V4Co2B (Fd-3m)

The starting structure is that of Nb4Rh2C (Fd-3m), with Nb replaced by V, Rh replaced by Co, and C replaced by B.

VASP relaxed the atoms and the lattice in PBE, with PBE PAW potentials (B, V_pv, Co), a 520 eV cutoff, Gaussian smearing of 0.1 eV and 4×4×4 k-points along the computed cell's own vectors. The spins are collinear and spin–orbit coupling is left out, so no moment has an orbital part. An atom's moment is the part within a sphere round it, so the atoms' moments needn't add up to the cell's. In a test, a search of spin orders like the one below ended with antiparallel spins for three in four known antiferromagnets, and with parallel ones for seven in eight ferromagnets.

Computing times, on virtual CPUs of a shared Intel Xeon server
Method | k-points | Work | Runs | Total CPU time
PBE (VASP) | 4×4×4 | 1 cell of 28 atoms, relaxed | 4 | 3.3 h
A total includes any relaxation, mostly from another method's geometry, and further runs for band edges, spin states, other properties or references, whose cells and meshes can differ.

The PBE formation energy is against the pure elements, each relaxed by the same method, and has no fitted corrections. In a test on known compounds, such values lay typically 0.05 eV per atom from measured enthalpies, and over 0.18 in one case of ten. It doesn't show whether the crystal is stable against other compounds.

The crystal is cubic, Fd-3m (No. 227, origin choice 1), with a = 10.976 Å. These and the sites are of the conventional cell, and the computed one has 28 atoms.

Element | Site | Position | Spin moment in PBE (μB)
B | 16c | 0.1250, 0.1250, 0.1250 | −0.01
V | 16d | 0.1250, 0.1250, 0.6250 | 0.19
V | 48f | 0, 0, 0.1926 | 0.21
Co | 32e | 0.0830, 0.0830, 0.4170 | 0.39

Net spin moment of the 28-atom cell: PBE gives 6.77 μB
Formation energy: PBE gives −0.178 eV/atom
Volume: PBE gives 11.81 Å³ per atom

In PBE the state given has parallel spins, and no gap or one of under 0.1 eV. Its spins started with sizes of 2.5 μB on V and 2.5 μB on Co. The crystal was first relaxed from a start with parallel spins, and two other patterns of signs were then tried at that geometry. The first state is the one given. The nearest other had no atom with a moment of 0.1 μB or more, with a net moment of 0.00 μB for this cell, and lay 11 meV per atom of Co above it. An order that wasn't tried may lie lower. The relaxation kept the symmetry of the atoms and their starting spins. Any distortions of under 0.02 Å were then averaged out.